Relaxed structures: CuGaC4N4

In CuGaC4N4, a fraction x of the N atoms was replaced by P. Every composition used one cell of 10 atoms with 4 of these sites, and the atoms and the lattice relaxed.

CuGaC4N4 (P-43m), relaxed in LDA (our DFT code):
{"group": "P-43m", "cell": {"a": 5.723}, "sites": [["C", "4e", 0.3057, 0.3057, 0.3057], ["Cu", "1a", 0, 0, 0], ["Ga", "1b", 0.5, 0.5, 0.5], ["N", "4e", 0.1892, 0.1892, 0.1892]]}

CuGaC4N4 (P-43m), relaxed in r2SCAN+D3(BJ)-ATM (our DFT code):
{"group": "P-43m", "cell": {"a": 5.797}, "sites": [["C", "4e", 0.3061, 0.3061, 0.3061], ["Cu", "1a", 0, 0, 0], ["Ga", "1b", 0.5, 0.5, 0.5], ["N", "4e", 0.1911, 0.1911, 0.1911]]}

CuGaC4PN3 (R3m), relaxed in PBEsol (VASP):
{"group": "R3m", "cell": {"a": 8.185, "c": 11.104}, "sites": [["C", "3a", 0, 0, 0.6736], ["C", "9b", 0.2051, 0.4102, 0.1012], ["Cu", "3a", 0, 0, 0.0111], ["Ga", "3a", 0, 0, 0.5019], ["N", "9b", 0.0776, 0.5388, 0.7322], ["P", "3a", 0, 0, 0.8132]]}

CuGaC4PN3 (R3m), relaxed in LDA (our DFT code):
{"group": "R3m", "cell": {"a": 8.035, "c": 11.077}, "sites": [["C", "3a", 0, 0, 0.6745], ["C", "9b", 0.2045, 0.4091, 0.1023], ["Cu", "3a", 0, 0, 0.0084], ["Ga", "3a", 0, 0, 0.5041], ["N", "9b", 0.0786, 0.5393, 0.7309], ["P", "3a", 0, 0, 0.8137]]}

CuGaC4PN3 (R3m), relaxed in r2SCAN+D3(BJ)-ATM (our DFT code):
{"group": "R3m", "cell": {"a": 8.128, "c": 11.219}, "sites": [["C", "3a", 0, 0, 0.6744], ["C", "9b", 0.2044, 0.4089, 0.103], ["Cu", "3a", 0, 0, 0.0042], ["Ga", "3a", 0, 0, 0.5048], ["N", "9b", 0.0767, 0.5384, 0.7319], ["P", "3a", 0, 0, 0.8118]]}

CuGaC4P2N2 (Cmm2), relaxed in PBEsol (VASP):
{"group": "Cmm2", "cell": {"a": 8.223, "b": 9.396, "c": 6.148}, "sites": [["C", "4d", 0.1907, 0.5, 0.306], ["C", "4e", 0, 0.3268, 0.6701], ["Cu", "2a", 0, 0, 0.0286], ["Ga", "2b", 0, 0.5, 0.5036], ["N", "4d", 0.1932, 0, 0.1979], ["P", "4e", 0, 0.1893, 0.8099]]}

CuGaC4P2N2 (Cmm2), relaxed in r2SCAN+D3(BJ)-ATM (our DFT code) (doubtful: it relaxed to a cell whose proportions differ from the given one's by over 8%):
{"group": "Cmm2", "cell": {"a": 8.368, "b": 9.927, "c": 5.561}, "sites": [["C", "4d", 0.1902, 0.5, 0.3076], ["C", "4e", 0, 0.3309, 0.6908], ["Cu", "2a", 0, 0, 0.0139], ["Ga", "2b", 0, 0.5, 0.5223], ["N", "4d", 0.1927, 0, 0.1986], ["P", "4e", 0, 0.1846, 0.7848]]}

CuGaC4P3N (R3m), relaxed in PBEsol (VASP) (doubtful: it relaxed to a cell whose proportions differ from the given one's by over 8%):
{"group": "R3m", "cell": {"a": 9.573, "c": 9.253}, "sites": [["C", "3a", 0, 0, 0.3198], ["C", "9b", 0.1056, 0.5528, 0.251], ["Cu", "3a", 0, 0, 0.9917], ["Ga", "3a", 0, 0, 0.5361], ["N", "3a", 0, 0, 0.1939], ["P", "9b", 0.2075, 0.415, 0.5685]]}

CuGaC4P3N (R3m), relaxed in r2SCAN+D3(BJ)-ATM (our DFT code):
{"group": "R3m", "cell": {"a": 9.57, "c": 9.576}, "sites": [["C", "3a", 0, 0, 0.6848], ["C", "9b", 0.22, 0.44, 0.0918], ["Cu", "3a", 0, 0, 0.0031], ["Ga", "3a", 0, 0, 0.4752], ["N", "3a", 0, 0, 0.8053], ["P", "9b", 0.0798, 0.5399, 0.752]]}

CuGaC4P4 (P-43m), unstable to distortion according to a learned potential, relaxed in PBEsol (VASP):
{"group": "P-43m", "cell": {"a": 6.625}, "sites": [["C", "4e", 0.33, 0.33, 0.33], ["Cu", "1a", 0, 0, 0], ["Ga", "1b", 0.5, 0.5, 0.5], ["P", "4e", 0.1946, 0.1946, 0.1946]]}

CuGaC4P4 (P-43m), unstable to distortion according to a learned potential, relaxed in LDA (our DFT code):
{"group": "P-43m", "cell": {"a": 6.545}, "sites": [["C", "4e", 0.3298, 0.3298, 0.3298], ["Cu", "1a", 0, 0, 0], ["Ga", "1b", 0.5, 0.5, 0.5], ["P", "4e", 0.1936, 0.1936, 0.1936]]}

CuGaC4P4 (P-43m), unstable to distortion according to a learned potential, relaxed in r2SCAN+D3(BJ)-ATM (our DFT code):
{"group": "P-43m", "cell": {"a": 6.62}, "sites": [["C", "4e", 0.3299, 0.3299, 0.3299], ["Cu", "1a", 0, 0, 0], ["Ga", "1b", 0.5, 0.5, 0.5], ["P", "4e", 0.1952, 0.1952, 0.1952]]}
